V2TaNbO8 (C2/m)

The starting structure is that of VNbO4 (Cmmm), with 1/2 of the Nb replaced by Ta in one ordered arrangement.

VASP relaxed the cell in LDA, with PBE PAW potentials (O, V_sv, Nb_sv, Ta_pv), a 520 eV cutoff, Gaussian smearing of 0.1 eV. A copy was also relaxed with the machine-learned potential PET-OMat-S.

Computing times, on virtual CPUs of a shared server
Method | k-points | One run
LDA (VASP) | 7×7×7 | 3.1 min on 8 CPUs
PET-OMat-S | n/a | under 1 s on 1 CPU
One run is the wall time to compute the 12-atom cell from scratch, at fixed geometry with those k-points, plus any analysis of its bands, orbitals and charges, which differs between methods.

The density of states is a broadened average over interpolated bands, and can be 20% or more from the value at the Fermi level itself. LDA often misses the gap of magnetic compounds like this one. The spins were started parallel, and another order may lie lower. The k-mesh alone can make changes of about 3% in the density of states, so its trend here is hardly resolved.

The crystal is monoclinic, C2/m (No. 12), with a = 9.288 Å, b = 5.876 Å, c = 4.643 Å, β = 90.8°. Its sites are O 4i (0.348, 0, 0.197), 8j (0.102, 0.251, 0.295), 4i (0.152, 0, 0.804); V 4e (1/4, 1/4, 0); Nb 2c (0, 0, 1/2); Ta 2d (0, 1/2, 1/2).

Method | Formation energy (eV/atom) | Spin moment per atom (μB) | Volume per atom (Å³) | Density of states within 0.4 eV of E_F (states/eV per atom)
LDA | −2.906 | 0.30 | 10.56 | 0.58
PET-OMat-S | n/a | n/a | 11.57 | n/a

It has no band gap in LDA, and the states at the Fermi level are mainly V d.

At 0 K, PET-OMat-S finds it unstable, with imaginary vibration at the zone centre (down to 94i cm⁻¹).